Relaxed structures: Ta2Ga

In Ta2Ga, every Ga atom was replaced by Sn or Sb. Each began in the structure of Ta2Ga, and the atoms and the lattice relaxed within its symmetry.

Ta2Sn (P63/mmc), unstable to distortion according to a learned potential, relaxed in PBE (VASP):
{"group": "P6_3/mmc", "cell": {"a": 4.842, "c": 5.677}, "sites": [["Sn", "2c", "1/3", "2/3", 0.25], ["Ta", "2a", 0, 0, 0], ["Ta", "2d", "1/3", "2/3", 0.75]]}

Ta2Sb (P63/mmc), unstable to distortion according to a learned potential, relaxed in PBE (VASP):
{"group": "P6_3/mmc", "cell": {"a": 4.849, "c": 5.68}, "sites": [["Sb", "2c", "1/3", "2/3", 0.25], ["Ta", "2a", 0, 0, 0], ["Ta", "2d", "1/3", "2/3", 0.75]]}

Ta2Sn (P63/mmc), held on the lattice of Ta2Ga, relaxed in PBE (VASP):
{"group": "P6_3/mmc", "cell": {"a": 4.64, "c": 5.489}, "sites": [["Sn", "2c", "1/3", "2/3", 0.25], ["Ta", "2a", 0, 0, 0], ["Ta", "2d", "1/3", "2/3", 0.75]]}
